Computed properties of MgRuIrGa (F-43m)

This crystal was built from MgRuIrSn (F-43m) by replacing Sn by Ga.

Method
Our DFT code relaxed the cell in r2SCAN, with our DFT code's soft PAW datasets, plane waves to 500 eV, Gaussian smearing of 0.1 eV. A copy was also relaxed with the hybrid HSE06 (our DFT code).

Computing times, on virtual CPUs of a shared AMD EPYC server
Method | k-points | One run
r2SCAN (our DFT code) | 10×10×10 | 20 s on 1 CPU
TM (VASP) | 10×10×10 | not given
r2SCAN+SOC (our DFT code) | 10×10×10 | 33 s on 1 CPU
HSE06 (our DFT code) | 8×8×8 | 45 s on 2 CPUs
One run is the wall time to compute the 4-atom cell from scratch, at fixed geometry with those k-points, plus any analysis of its bands, orbitals and charges, which differs between methods.

The plasma energy is the unscreened one, from the bands' slopes on the Fermi surface, which was sampled on a fine grid of its own, and not on the k-mesh. It is not the plasmon's energy, which is shifted by transitions between bands. Among metals that have been measured, Drude fits to optical data mostly come within 10% of such values for simple and noble metals. They are up to about 40% lower for transition metals and their compounds, and lower still for strongly correlated ones. Spin-orbit coupling can matter with Ir: in tests on metals with 5d elements, it lowered the plasma energy by 5% typically and 17% at most. The resistivity is only the part that phonons cause in a perfect, ordered crystal, by the Boltzmann equation with harmonic phonons and no thermal expansion. In tests, half of 74 compounds measured 1.1 to 2 times r2SCAN's value, or 1.2 to 2.1 times PBEsol's, in part from their defects. A quarter measured more, carbides often several times as much, and a few about a third less than was computed. Spin-orbit coupling is left out, and can matter with Ir: in tests with Ta, W, Re, Ir and Pt, leaving it out put the resistivity 4 to 36% low. HSE06 tends to make a metal's bands too wide and its moments too large, so a GGA is often nearer to measurement.

Structure
Cubic, F-43m (No. 216), with a = 6.079 Å
Mg 4a (0, 0, 0)
Ru 4c (1/4, 1/4, 1/4)
Ga 4b (0, 0, 1/2)
Ir 4d (1/4, 1/4, 3/4)

Properties
Property | r2SCAN | HSE06
Formation energy (eV/atom) | −0.302 | −0.382
Volume per atom (Å³) | 14.04 | 13.98
Resistivity from phonons at 300 K (mean over directions), in μΩ cm | 12.52 | n/a
Drude plasma energy (mean over directions), in eV | 7.02 | n/a

It has no band gap in r2SCAN, and the states at the Fermi level are mainly Ru d and Ir d. It has none in HSE06 either.

Stability
At 0 K, r2SCAN finds no imaginary vibration in a supercell of 256 atoms.